Relaxed structures: Ag5Pb2O6

The amount of Al in Ag5Pb2O6 was varied, by putting it in place of one Pb atom in cells of 39 and 26 atoms. In each cell the atoms and the lattice relaxed.

Al substituting for Pb in Ag5Pb2O6 (P-31m), 16.7% Al, relaxed in PBE (VASP):
{"group": "R32", "cell": {"a": 10.283, "c": 19.356}, "sites": [["Ag", "9d", 0, 0.8315, 0], ["Ag", "18f", 0.0018, 0.8368, 0.3378], ["Ag", "18f", 0.003, 0.342, 0.7431], ["Al", "3b", 0, 0, 0.5], ["O", "18f", 0.0763, 0.8676, 0.8963], ["O", "18f", 0.0782, 0.8955, 0.5582], ["O", "18f", 0.0844, 0.8721, 0.234], ["Pb", "6c", 0, 0, 0.1698], ["Pb", "9e", 0, 0.6812, 0.5]]}

Al substituting for Pb in Ag5Pb2O6 (P-31m), 16.7% Al, relaxed in r2SCAN (VASP):
{"group": "R32", "cell": {"a": 10.13, "c": 19.212}, "sites": [["Ag", "9e", 0, 0.8318, 0.5], ["Ag", "18f", 0.0016, 0.8363, 0.8381], ["Ag", "18f", 0.0047, 0.3286, 0.5764], ["Al", "3a", 0, 0, 0], ["O", "18f", 0.0743, 0.8666, 0.3958], ["O", "18f", 0.079, 0.8963, 0.0579], ["O", "18f", 0.0837, 0.8711, 0.7341], ["Pb", "6c", 0, 0, 0.3295], ["Pb", "9d", 0, 0.6816, 0]]}

Al substituting for Pb in Ag5Pb2O6 (P-31m), 25% Al, relaxed in PBE (VASP):
{"group": "P312", "cell": {"a": 5.877, "c": 12.877}, "sites": [["Ag", "2h", "1/3", "2/3", 0.119], ["Ag", "2h", "1/3", "2/3", 0.3444], ["Ag", "6l", 0.3297, 0.1638, 0.7568], ["Al", "1a", 0, 0, 0], ["O", "6l", 0.2974, 0.0363, 0.9134], ["O", "6l", 0.3346, 0.0446, 0.4002], ["Pb", "1b", 0, 0, 0.5], ["Pb", "1e", "2/3", "1/3", 0], ["Pb", "1f", "2/3", "1/3", 0.5]]}

Al substituting for Pb in Ag5Pb2O6 (P-31m), 25% Al, relaxed in r2SCAN (VASP):
{"group": "P312", "cell": {"a": 5.79, "c": 12.788}, "sites": [["Ag", "2h", "1/3", "2/3", 0.1185], ["Ag", "2h", "1/3", "2/3", 0.3432], ["Ag", "6l", 0.3303, 0.1643, 0.7568], ["Al", "1a", 0, 0, 0], ["O", "6l", 0.2985, 0.0381, 0.9137], ["O", "6l", 0.3343, 0.0449, 0.4005], ["Pb", "1b", 0, 0, 0.5], ["Pb", "1e", "2/3", "1/3", 0], ["Pb", "1f", "2/3", "1/3", 0.5]]}
